Relaxed structures: Ba2MgRuO6

In Ba2MgRuO6, one Ru atom in 4 was replaced by Mn, Mo or Os. All runs used one cell of 40 atoms, in which the atoms and the lattice relaxed.

Mn substituting for Ru in Ba2MgRuO6 (Fm-3m), 1 in 4, spin-polarized, not the ground state, relaxed in r2SCAN:
{"group": "Pm-3m", "cell": {"a": 8.031}, "sites": [["Ba", "8g", 0.2557, 0.2557, 0.2557], ["Mg", "1a", 0, 0, 0], ["Mg", "3c", 0, 0.5, 0.5], ["Mn", "1b", 0.5, 0.5, 0.5], ["O", "6e", 0, 0, 0.2621], ["O", "6f", 0.26, 0.5, 0.5], ["O", "12h", 0, 0.2375, 0.5], ["Ru", "3d", 0, 0, 0.5]]}

Mn substituting for Ru in Ba2MgRuO6 (Fm-3m), 1 in 4, spin-polarized, not the ground state, relaxed in PBEsol:
{"group": "Pm-3m", "cell": {"a": 7.973}, "sites": [["Ba", "8g", 0.2555, 0.2555, 0.2555], ["Mg", "1a", 0, 0, 0], ["Mg", "3c", 0, 0.5, 0.5], ["Mn", "1b", 0.5, 0.5, 0.5], ["O", "6e", 0, 0, 0.2616], ["O", "6f", 0.2632, 0.5, 0.5], ["O", "12h", 0, 0.2393, 0.5], ["Ru", "3d", 0, 0, 0.5]]}

Mn substituting for Ru in Ba2MgRuO6 (Fm-3m), 1 in 4, spin-polarized, not the ground state, relaxed in r2SCAN+rVV10:
{"group": "Pm-3m", "cell": {"a": 8.0}, "sites": [["Ba", "8g", 0.2555, 0.2555, 0.2555], ["Mg", "1a", 0, 0, 0], ["Mg", "3c", 0, 0.5, 0.5], ["Mn", "1b", 0.5, 0.5, 0.5], ["O", "6e", 0, 0, 0.2615], ["O", "6f", 0.26, 0.5, 0.5], ["O", "12h", 0, 0.238, 0.5], ["Ru", "3d", 0, 0, 0.5]]}

Mn substituting for Ru in Ba2MgRuO6 (Fm-3m), 1 in 4, spin-polarized, not the ground state, relaxed in HSE06:
{"group": "Pm-3m", "cell": {"a": 8.015}, "sites": [["Ba", "8g", 0.2569, 0.2569, 0.2569], ["Mg", "1a", 0, 0, 0], ["Mg", "3c", 0, 0.5, 0.5], ["Mn", "1b", 0.5, 0.5, 0.5], ["O", "6e", 0, 0, 0.2635], ["O", "6f", 0.2581, 0.5, 0.5], ["O", "12h", 0, 0.2341, 0.5], ["Ru", "3d", 0, 0, 0.5]]}

Mo substituting for Ru in Ba2MgRuO6 (Fm-3m), 1 in 4, spin-polarized, not the ground state, relaxed in r2SCAN:
{"group": "Pm-3m", "cell": {"a": 8.067}, "sites": [["Ba", "8g", 0.2493, 0.2493, 0.2493], ["Mg", "1a", 0, 0, 0], ["Mg", "3c", 0, 0.5, 0.5], ["Mo", "1b", 0.5, 0.5, 0.5], ["O", "6e", 0, 0, 0.2609], ["O", "6f", 0.2611, 0.5, 0.5], ["O", "12h", 0, 0.2389, 0.5], ["Ru", "3d", 0, 0, 0.5]]}

Mo substituting for Ru in Ba2MgRuO6 (Fm-3m), 1 in 4, spin-polarized, not the ground state, relaxed in PBEsol:
{"group": "Pm-3m", "cell": {"a": 8.016}, "sites": [["Ba", "8g", 0.2492, 0.2492, 0.2492], ["Mg", "1a", 0, 0, 0], ["Mg", "3c", 0, 0.5, 0.5], ["Mo", "1b", 0.5, 0.5, 0.5], ["O", "6e", 0, 0, 0.2602], ["O", "6f", 0.2602, 0.5, 0.5], ["O", "12h", 0, 0.2393, 0.5], ["Ru", "3d", 0, 0, 0.5]]}

Mo substituting for Ru in Ba2MgRuO6 (Fm-3m), 1 in 4, spin-polarized, not the ground state, relaxed in r2SCAN+rVV10:
{"group": "Pm-3m", "cell": {"a": 8.036}, "sites": [["Ba", "8g", 0.2493, 0.2493, 0.2493], ["Mg", "1a", 0, 0, 0], ["Mg", "3c", 0, 0.5, 0.5], ["Mo", "1b", 0.5, 0.5, 0.5], ["O", "6e", 0, 0, 0.2604], ["O", "6f", 0.2605, 0.5, 0.5], ["O", "12h", 0, 0.2394, 0.5], ["Ru", "3d", 0, 0, 0.5]]}

Mo substituting for Ru in Ba2MgRuO6 (Fm-3m), 1 in 4, spin-polarized, not the ground state, relaxed in HSE06:
{"group": "Pm-3m", "cell": {"a": 8.044}, "sites": [["Ba", "8g", 0.25, 0.25, 0.25], ["Mg", "1a", 0, 0, 0], ["Mg", "3c", 0, 0.5, 0.5], ["Mo", "1b", 0.5, 0.5, 0.5], ["O", "6e", 0, 0, 0.2631], ["O", "6f", 0.2625, 0.5, 0.5], ["O", "12h", 0, 0.2378, 0.5], ["Ru", "3d", 0, 0, 0.5]]}

Os substituting for Ru in Ba2MgRuO6 (Fm-3m), 1 in 4, spin-polarized, not the ground state, relaxed in r2SCAN:
{"group": "Pm-3m", "cell": {"a": 8.07}, "sites": [["Ba", "8g", 0.2442, 0.2442, 0.2442], ["Mg", "1a", 0, 0, 0], ["Mg", "3c", 0, 0.5, 0.5], ["O", "6e", 0, 0, 0.2589], ["O", "6f", 0.2682, 0.5, 0.5], ["O", "12h", 0, 0.2418, 0.5], ["Os", "1b", 0.5, 0.5, 0.5], ["Ru", "3d", 0, 0, 0.5]]}

Os substituting for Ru in Ba2MgRuO6 (Fm-3m), 1 in 4, spin-polarized, not the ground state, relaxed in PBEsol:
{"group": "Pm-3m", "cell": {"a": 8.011}, "sites": [["Ba", "8g", 0.2457, 0.2457, 0.2457], ["Mg", "1a", 0, 0, 0], ["Mg", "3c", 0, 0.5, 0.5], ["O", "6e", 0, 0, 0.2591], ["O", "6f", 0.2648, 0.5, 0.5], ["O", "12h", 0, 0.2415, 0.5], ["Os", "1b", 0.5, 0.5, 0.5], ["Ru", "3d", 0, 0, 0.5]]}

Os substituting for Ru in Ba2MgRuO6 (Fm-3m), 1 in 4, spin-polarized, not the ground state, relaxed in r2SCAN+rVV10:
{"group": "Pm-3m", "cell": {"a": 8.038}, "sites": [["Ba", "8g", 0.2445, 0.2445, 0.2445], ["Mg", "1a", 0, 0, 0], ["Mg", "3c", 0, 0.5, 0.5], ["O", "6e", 0, 0, 0.2585], ["O", "6f", 0.2673, 0.5, 0.5], ["O", "12h", 0, 0.2422, 0.5], ["Os", "1b", 0.5, 0.5, 0.5], ["Ru", "3d", 0, 0, 0.5]]}

Os substituting for Ru in Ba2MgRuO6 (Fm-3m), 1 in 4, spin-polarized, not the ground state, relaxed in HSE06:
{"group": "Pm-3m", "cell": {"a": 8.057}, "sites": [["Ba", "8g", 0.2423, 0.2423, 0.2423], ["Mg", "1a", 0, 0, 0], ["Mg", "3c", 0, 0.5, 0.5], ["O", "6e", 0, 0, 0.2597], ["O", "6f", 0.2722, 0.5, 0.5], ["O", "12h", 0, 0.2412, 0.5], ["Os", "1b", 0.5, 0.5, 0.5], ["Ru", "3d", 0, 0, 0.5]]}
